Computed properties of Ta4AlTe8 (F-43m)

Ta4AlTe8 was built from Nb4AlSe8 (F-43m; itself made from GaNb4Se8 by substitution) by replacing Se by Te, then replacing Nb by Ta.

PBE: plane-wave DFT (GPAW), gave the structure
SevenNet-l3i5: machine-learned potential, relaxed for itself

Computing times, on virtual CPUs of a shared server
Method | k-points | One run
PBE (GPAW) | 5×5×5 | 2 min on 2 CPUs
r2SCAN (VASP) | 5×5×5 | not given
SevenNet-l3i5 | n/a | under 1 s on 1 CPU
One run is the wall time to compute the 13-atom cell from scratch, at fixed geometry with those k-points, plus any analysis of its bands, orbitals and charges, which differs between methods.

The density of states is a broadened average over interpolated bands, and can be 20% or more from the value at the Fermi level itself. The orbitals' densities at the program's own Fermi level add up to more than the PBE density of states. Two such values in three are over 10% too low, and some by half.

The crystal is cubic, F-43m (No. 216), with a = 11.217 Å. Its sites are Al 4d (1/4, 1/4, 3/4); Te 16e (0.1130, 0.1130, 0.8870), 16e (0.1122, 0.1122, 0.3878); Ta 16e (0.1509, 0.1509, 0.1509).

Property | PBE | SevenNet-l3i5
Formation energy (eV/atom) | −0.353 | −0.370
Volume per atom (Å³) | 27.14 | 27.49
Bulk modulus (GPa) | n/a | 59
Density of states within 0.4 eV of E_F (states/eV per atom) | 0.46 | n/a

It has no band gap in PBE, and the states at the Fermi level are mainly Ta d.

At 0 K, SevenNet-l3i5 finds no imaginary vibration at the zone centre.